Relaxed structures: Pd2AgCu9Sn4

In Pd2AgCu9Sn4, one Cu atom in 18 (site 3 of 9) was replaced by Ni, Zn or Au. All runs used one cell of 32 atoms, in which the atoms and the lattice relaxed.

Pd2AgCu9Sn4 (Pm), relaxed in r2SCAN:
{"group": "Pm", "cell": {"a": 4.762, "b": 4.389, "c": 11.333, "beta": 90.49}, "sites": [["Ag", "1b", 0.6901, 0.5, 0.4937], ["Cu", "1a", 0.3052, 0, 0.2503], ["Cu", "1a", 0.3259, 0, 0.7536], ["Cu", "1a", 0.8293, 0, 0.3544], ["Cu", "1a", 0.8294, 0, 0.6424], ["Cu", "1a", 0.8383, 0, 0.8816], ["Cu", "1a", 0.8507, 0, 0.1195], ["Cu", "1b", 0.1464, 0.5, 0.1283], ["Cu", "1b", 0.1529, 0.5, 0.3598], ["Cu", "1b", 0.7009, 0.5, 0.0026], ["Pd", "1b", 0.181, 0.5, 0.6289], ["Pd", "1b", 0.1841, 0.5, 0.8847], ["Sn", "1a", 0.2885, 0, 0.4953], ["Sn", "1a", 0.3439, 0, 0.0069], ["Sn", "1b", 0.65, 0.5, 0.2399], ["Sn", "1b", 0.6835, 0.5, 0.7583]]}

Pd2AgCu9Sn4 (Pm), relaxed in PBEsol:
{"group": "Pm", "cell": {"a": 4.752, "b": 4.364, "c": 11.213, "beta": 90.53}, "sites": [["Ag", "1b", 0.6887, 0.5, 0.494], ["Cu", "1a", 0.3024, 0, 0.2506], ["Cu", "1a", 0.324, 0, 0.7533], ["Cu", "1a", 0.8292, 0, 0.3571], ["Cu", "1a", 0.8292, 0, 0.6396], ["Cu", "1a", 0.841, 0, 0.8807], ["Cu", "1a", 0.8514, 0, 0.1196], ["Cu", "1b", 0.146, 0.5, 0.1285], ["Cu", "1b", 0.1514, 0.5, 0.3613], ["Cu", "1b", 0.7015, 0.5, 0.0021], ["Pd", "1b", 0.1788, 0.5, 0.6286], ["Pd", "1b", 0.1833, 0.5, 0.8843], ["Sn", "1a", 0.2965, 0, 0.4956], ["Sn", "1a", 0.3469, 0, 0.0067], ["Sn", "1b", 0.6485, 0.5, 0.2405], ["Sn", "1b", 0.6812, 0.5, 0.7575]]}

Pd2AgCu9Sn4 (Pm), relaxed in r2SCAN+D3(BJ)-ATM:
{"group": "Pm", "cell": {"a": 4.739, "b": 4.377, "c": 11.283, "beta": 90.5}, "sites": [["Ag", "1a", 0.69, 0, 0.4935], ["Cu", "1a", 0.1478, 0, 0.1282], ["Cu", "1a", 0.1545, 0, 0.3601], ["Cu", "1a", 0.7002, 0, 0.0027], ["Cu", "1b", 0.3063, 0.5, 0.2504], ["Cu", "1b", 0.3245, 0.5, 0.7536], ["Cu", "1b", 0.8265, 0.5, 0.6409], ["Cu", "1b", 0.8293, 0.5, 0.3553], ["Cu", "1b", 0.8372, 0.5, 0.8815], ["Cu", "1b", 0.8506, 0.5, 0.1199], ["Pd", "1a", 0.1807, 0, 0.6289], ["Pd", "1a", 0.1837, 0, 0.8846], ["Sn", "1a", 0.6512, 0, 0.2399], ["Sn", "1a", 0.6833, 0, 0.7582], ["Sn", "1b", 0.2904, 0.5, 0.4954], ["Sn", "1b", 0.3439, 0.5, 0.0069]]}

Pd2AgCu9Sn4 (Pm), relaxed in HSE06:
{"group": "Pm", "cell": {"a": 4.748, "b": 4.439, "c": 11.463, "beta": 90.39}, "sites": [["Ag", "1b", 0.6921, 0.5, 0.4932], ["Cu", "1a", 0.3145, 0, 0.2498], ["Cu", "1a", 0.3209, 0, 0.7536], ["Cu", "1a", 0.819, 0, 0.6381], ["Cu", "1a", 0.8292, 0, 0.881], ["Cu", "1a", 0.8302, 0, 0.3573], ["Cu", "1a", 0.8442, 0, 0.1217], ["Cu", "1b", 0.1525, 0.5, 0.1269], ["Cu", "1b", 0.1632, 0.5, 0.3615], ["Cu", "1b", 0.6957, 0.5, 0.0031], ["Pd", "1b", 0.1853, 0.5, 0.8837], ["Pd", "1b", 0.1855, 0.5, 0.6289], ["Sn", "1a", 0.2879, 0, 0.4973], ["Sn", "1a", 0.3336, 0, 0.0054], ["Sn", "1b", 0.658, 0.5, 0.2409], ["Sn", "1b", 0.6882, 0.5, 0.7576]]}

Ni substituting for Cu (site 3 of 9) in Pd2AgCu9Sn4 (Pm), 1 in 18, relaxed in r2SCAN:
32
Lattice="-4.7219 4.3921 -0.0088 4.7219 4.3921 0.0088 -0.0194 4.3921 -11.3573" pbc="T T T"
Pd 0.842 6.588 -10.058
Cu -0.798 8.783 -10.01
Cu 3.924 8.786 -10.001
Pd 0.848 10.98 -10.038
Sn -1.514 6.588 -8.617
Sn 3.223 6.588 -8.602
Cu -3.207 8.78 -8.564
Cu 1.515 8.788 -8.555
Cu -0.83 4.39 -7.291
Cu -0.83 8.786 -7.291
Pd 0.845 6.588 -7.174
Pd -3.856 6.588 -7.112
Sn 1.336 4.436 -5.593
Ag -1.448 6.588 -5.604
Ag 3.258 6.588 -5.603
Sn 1.336 8.74 -5.593
Cu -3.978 6.588 -4.099
Ni 0.78 6.588 -4.085
Cu -0.825 4.387 -4.031
Cu -0.825 8.789 -4.031
Cu -3.284 4.404 -2.833
Cu 1.438 4.38 -2.825
Sn -1.591 6.588 -2.756
Sn 3.044 6.588 -2.743
Cu 0.7 2.196 -1.476
Cu -0.72 4.385 -1.371
Cu 4.002 4.4 -1.362
Cu 0.701 6.588 -1.435
Cu -1.434 2.196 -0.052
Sn -3.112 4.396 -0.082
Sn 1.61 4.388 -0.074
Cu -1.423 6.588 -0.04

Ni substituting for Cu (site 3 of 9) in Pd2AgCu9Sn4 (Pm), 1 in 18, relaxed in PBEsol:
32
Lattice="-4.7096 4.368 -0.0118 4.7096 4.368 0.0118 -0.0269 4.368 -11.2417" pbc="T T T"
Pd 0.829 6.552 -9.949
Cu -0.79 8.735 -9.9
Cu 3.919 8.737 -9.888
Pd 0.834 10.92 -9.932
Sn -1.527 6.552 -8.522
Sn 3.196 6.552 -8.504
Cu -3.211 8.732 -8.475
Cu 1.498 8.739 -8.463
Cu -0.834 4.367 -7.187
Cu -0.834 8.737 -7.187
Pd 0.824 6.552 -7.093
Pd -3.864 6.552 -7.042
Ag -1.46 6.552 -5.551
Sn 1.365 4.408 -5.544
Ag 3.239 6.552 -5.546
Sn 1.365 8.696 -5.544
Cu -3.975 6.552 -4.076
Ni 0.766 6.552 -4.06
Cu -0.821 4.365 -4.018
Cu -0.821 8.739 -4.018
Cu -3.284 4.379 -2.811
Cu 1.426 4.357 -2.799
Sn -1.597 6.552 -2.733
Sn 3.03 6.552 -2.72
Cu 0.695 2.184 -1.46
Cu -0.716 4.36 -1.361
Cu 0.695 6.552 -1.423
Cu 3.994 4.376 -1.349
Sn -3.092 4.372 -0.081
Sn 1.618 4.364 -0.069
Cu -1.427 2.184 -0.048
Cu -1.419 6.552 -0.035

Ni substituting for Cu (site 3 of 9) in Pd2AgCu9Sn4 (Pm), 1 in 18, relaxed in HSE06:
32
Lattice="-4.7151 4.4355 -0.0046 4.7151 4.4355 0.0046 -0.009 4.4355 -11.4695" pbc="T T T"
Pd 0.855 6.653 -10.152
Cu -0.821 8.869 -10.097
Cu 3.894 8.873 -10.093
Pd 0.865 11.089 -10.122
Sn -1.486 6.653 -8.69
Sn 3.249 6.653 -8.682
Cu -3.215 8.866 -8.645
Cu 1.5 8.876 -8.64
Cu -0.87 4.434 -7.313
Pd 0.869 6.653 -7.256
Cu -0.87 8.872 -7.313
Pd -3.822 6.653 -7.166
Sn 1.333 4.494 -5.662
Ag -1.424 6.653 -5.653
Ag 3.264 6.653 -5.66
Sn 1.333 8.812 -5.662
Cu -3.922 6.653 -4.162
Ni 0.833 6.653 -4.154
Cu -0.825 4.427 -4.1
Cu -0.825 8.879 -4.1
Cu -3.243 4.445 -2.856
Cu 1.472 4.426 -2.851
Sn -1.538 6.653 -2.799
Sn 3.066 6.653 -2.789
Cu 0.726 2.218 -1.486
Cu -0.744 4.427 -1.404
Cu 3.971 4.444 -1.4
Cu 0.729 6.653 -1.433
Cu -1.456 2.218 -0.056
Sn -3.15 4.441 -0.067
Sn 1.566 4.43 -0.063
Cu -1.44 6.653 -0.046

Zn substituting for Cu (site 3 of 9) in Pd2AgCu9Sn4 (Pm), 1 in 18, relaxed in r2SCAN:
32
Lattice="-4.8167 4.3812 -0.0129 4.8167 4.3812 0.0129 -0.0299 4.3812 -11.315" pbc="T T T"
Pd 0.862 6.572 -9.992
Cu -0.781 8.764 -9.982
Cu 4.036 8.76 -9.969
Pd 0.863 10.953 -10.016
Sn -1.545 6.572 -8.592
Sn 3.261 6.572 -8.576
Cu -3.25 8.767 -8.534
Cu 1.567 8.757 -8.521
Cu -0.802 4.387 -7.295
Cu -0.802 8.757 -7.295
Pd -3.976 6.572 -7.162
Pd 0.865 6.572 -7.072
Sn 1.405 4.337 -5.618
Ag -1.52 6.572 -5.619
Ag 3.328 6.572 -5.594
Sn 1.405 8.806 -5.618
Cu -4.133 6.572 -4.064
Zn 0.657 6.572 -4.089
Cu -0.842 4.385 -4.013
Cu -0.842 8.758 -4.013
Cu -3.389 4.368 -2.847
Cu 1.428 4.394 -2.834
Sn -1.773 6.572 -2.69
Sn 3.141 6.572 -2.685
Cu 0.69 6.572 -1.466
Cu 0.683 2.191 -1.42
Cu -0.72 4.392 -1.331
Cu 4.097 4.371 -1.318
Sn -3.143 4.38 -0.081
Sn 1.674 4.382 -0.068
Cu -1.43 2.191 -0.016
Cu -1.43 6.572 -0.02

Zn substituting for Cu (site 3 of 9) in Pd2AgCu9Sn4 (Pm), 1 in 18, relaxed in PBEsol:
32
Lattice="-4.8008 4.3613 -0.0161 4.8008 4.3613 0.0161 -0.0375 4.3613 -11.1911" pbc="T T T"
Pd 0.85 6.542 -9.88
Cu -0.775 8.725 -9.859
Pd 0.852 10.903 -9.902
Cu 4.026 8.721 -9.843
Sn -1.555 6.542 -8.486
Sn 3.235 6.542 -8.47
Cu -3.26 8.727 -8.441
Cu 1.541 8.718 -8.425
Cu -0.815 4.366 -7.173
Cu -0.815 8.718 -7.173
Pd -3.979 6.542 -7.078
Pd 0.847 6.542 -6.995
Sn 1.441 4.319 -5.563
Ag -1.52 6.542 -5.555
Sn 1.441 8.765 -5.563
Ag 3.302 6.542 -5.53
Zn 0.652 6.542 -4.062
Cu -0.844 4.363 -4.003
Cu -4.123 6.542 -4.047
Cu -0.844 8.721 -4.003
Cu -3.393 4.348 -2.823
Cu 1.408 4.374 -2.807
Sn -1.774 6.542 -2.67
Sn 3.124 6.542 -2.66
Cu 0.687 6.542 -1.451
Cu 0.677 2.181 -1.409
Cu -0.715 4.373 -1.322
Cu 4.086 4.35 -1.306
Sn -3.12 4.361 -0.082
Sn 1.681 4.362 -0.066
Cu -1.423 2.181 -0.01
Cu -1.421 6.542 -0.016

Zn substituting for Cu (site 3 of 9) in Pd2AgCu9Sn4 (Pm), 1 in 18, relaxed in HSE06:
32
Lattice="-4.8115 4.4345 -0.0129 4.8115 4.4345 0.0129 -0.0294 4.4345 -11.4112" pbc="T T T"
Pd 0.859 6.652 -10.067
Cu -0.814 8.87 -10.057
Pd 0.86 11.086 -10.091
Cu 3.997 8.868 -10.044
Sn -1.533 6.652 -8.657
Sn 3.266 6.652 -8.641
Cu -3.268 8.874 -8.604
Cu 1.544 8.864 -8.591
Cu -0.857 4.439 -7.305
Cu -0.857 8.864 -7.305
Pd -3.969 6.652 -7.22
Pd 0.864 6.652 -7.13
Sn 1.398 4.391 -5.696
Ag -1.529 6.652 -5.651
Sn 1.398 8.913 -5.696
Ag 3.318 6.652 -5.631
Cu -0.819 4.44 -4.075
Cu -4.074 6.652 -4.13
Zn 0.71 6.652 -4.147
Cu -0.819 8.863 -4.075
Cu -3.321 4.424 -2.872
Cu 1.491 4.445 -2.859
Sn -1.729 6.652 -2.721
Sn 3.179 6.652 -2.722
Cu 0.718 6.652 -1.466
Cu 0.711 2.217 -1.421
Cu -0.741 4.443 -1.366
Cu 4.071 4.426 -1.353
Sn -3.179 4.433 -0.065
Sn 1.633 4.436 -0.052
Cu -1.459 2.217 -0.025
Cu -1.459 6.652 -0.023

Au substituting for Cu (site 3 of 9) in Pd2AgCu9Sn4 (Pm), 1 in 18, relaxed in r2SCAN:
32
Lattice="-4.7674 4.4088 -0.0219 4.7674 4.4088 0.0219 -0.0499 4.4088 -11.4504" pbc="T T T"
Pd 0.82 6.613 -10.125
Cu -0.825 8.82 -10.1
Cu 3.942 8.816 -10.079
Pd 0.82 11.022 -10.128
Sn -1.548 6.613 -8.708
Sn 3.205 6.613 -8.676
Cu -3.25 8.823 -8.667
Cu 1.518 8.812 -8.645
Cu -0.841 4.412 -7.396
Cu -0.841 8.814 -7.396
Pd -3.952 6.613 -7.288
Pd 0.83 6.613 -7.218
Sn 1.347 4.368 -5.724
Ag -1.553 6.613 -5.705
Ag 3.308 6.613 -5.659
Sn 1.347 8.859 -5.724
Cu -4.032 6.613 -4.14
Au 0.747 6.613 -4.117
Cu -0.848 4.379 -4.047
Cu -0.848 8.848 -4.047
Cu 1.466 4.353 -2.813
Cu -3.302 4.464 -2.835
Sn -1.699 6.613 -2.711
Sn 3.163 6.613 -2.694
Cu 0.697 2.204 -1.405
Cu -0.72 4.415 -1.358
Cu 0.7 6.613 -1.394
Cu 4.048 4.402 -1.336
Sn -3.138 4.409 -0.074
Sn 1.63 4.409 -0.052
Cu -1.447 2.204 -0.025
Cu -1.441 6.613 -0.019

Au substituting for Cu (site 3 of 9) in Pd2AgCu9Sn4 (Pm), 1 in 18, relaxed in PBEsol:
32
Lattice="-4.7652 4.3845 -0.0242 4.7652 4.3845 0.0242 -0.0562 4.3845 -11.2976" pbc="T T T"
Pd 0.811 6.577 -9.985
Cu -0.812 8.771 -9.954
Pd 0.813 10.961 -9.987
Cu 3.953 8.767 -9.93
Sn -1.565 6.577 -8.58
Sn 3.188 6.577 -8.547
Cu -3.261 8.774 -8.547
Cu 1.504 8.764 -8.523
Cu -0.842 4.387 -7.26
Cu -0.842 8.766 -7.26
Pd -3.966 6.577 -7.178
Pd 0.813 6.577 -7.116
Sn 1.393 4.348 -5.648
Ag -1.556 6.577 -5.63
Ag 3.288 6.577 -5.583
Sn 1.393 8.806 -5.648
Cu -4.046 6.577 -4.114
Au 0.732 6.577 -4.07
Cu -0.857 4.358 -4.032
Cu -0.857 8.796 -4.032
Cu 1.443 4.328 -2.788
Cu -3.322 4.441 -2.812
Sn -1.713 6.577 -2.685
Sn 3.149 6.577 -2.666
Cu 0.689 2.192 -1.395
Cu 0.696 6.577 -1.378
Cu -0.715 4.392 -1.342
Cu 4.051 4.377 -1.317
Sn -3.118 4.386 -0.076
Sn 1.647 4.383 -0.052
Cu -1.442 2.192 -0.019
Cu -1.435 6.577 -0.013

Au substituting for Cu (site 3 of 9) in Pd2AgCu9Sn4 (Pm), 1 in 18, relaxed in r2SCAN+D3(BJ)-ATM:
32
Lattice="-4.7468 4.3964 -0.0216 4.7468 4.3964 0.0216 -0.0493 4.3964 -11.392" pbc="T T T"
Pd 0.816 6.595 -10.072
Pd 0.816 10.991 -10.076
Cu -0.824 8.795 -10.045
Cu 3.923 8.791 -10.024
Sn -1.544 6.595 -8.661
Sn 3.189 6.595 -8.63
Cu -3.242 8.799 -8.622
Cu 1.505 8.787 -8.6
Cu -0.85 4.4 -7.339
Cu -0.85 8.79 -7.339
Pd -3.937 6.595 -7.248
Pd 0.824 6.595 -7.18
Sn 1.353 4.356 -5.696
Ag -1.546 6.595 -5.672
Sn 1.353 8.833 -5.696
Ag 3.293 6.595 -5.629
Cu -4.008 6.595 -4.126
Au 0.75 6.595 -4.098
Cu -0.848 4.367 -4.042
Cu -0.848 8.822 -4.042
Cu 1.462 4.341 -2.802
Cu -3.285 4.452 -2.823
Sn -1.687 6.595 -2.698
Sn 3.156 6.595 -2.682
Cu 0.7 2.198 -1.398
Cu -0.717 4.403 -1.355
Cu 0.703 6.595 -1.387
Cu 4.03 4.389 -1.333
Sn -3.122 4.396 -0.075
Sn 1.624 4.396 -0.053
Cu -1.443 2.198 -0.026
Cu -1.437 6.595 -0.02

Au substituting for Cu (site 3 of 9) in Pd2AgCu9Sn4 (Pm), 1 in 18, relaxed in HSE06:
32
Lattice="-4.7511 4.452 -0.0151 4.7511 4.452 0.0151 -0.0327 4.452 -11.588" pbc="T T T"
Pd 0.838 6.678 -10.239
Cu -0.848 8.905 -10.212
Cu 3.903 8.903 -10.197
Pd 0.838 11.13 -10.239
Sn -1.508 6.678 -8.803
Sn 3.231 6.678 -8.777
Cu -3.252 8.911 -8.768
Cu 1.499 8.897 -8.753
Cu -0.881 4.455 -7.43
Pd -3.901 6.678 -7.36
Cu -0.881 8.901 -7.43
Pd 0.86 6.678 -7.304
Sn 1.346 4.421 -5.815
Ag -1.522 6.678 -5.759
Sn 1.346 8.935 -5.815
Ag 3.32 6.678 -5.729
Cu -3.958 6.678 -4.211
Au 0.796 6.678 -4.174
Cu -0.838 4.435 -4.136
Cu -0.838 8.921 -4.136
Cu -3.243 4.496 -2.852
Cu 1.508 4.408 -2.837
Sn -1.651 6.678 -2.752
Sn 3.203 6.678 -2.754
Cu 0.728 2.226 -1.405
Cu 4.003 4.448 -1.386
Cu -0.748 4.456 -1.401
Cu 0.726 6.678 -1.409
Sn -3.177 4.451 -0.055
Cu -1.468 2.226 -0.034
Sn 1.574 4.453 -0.04
Cu -1.459 6.678 -0.021
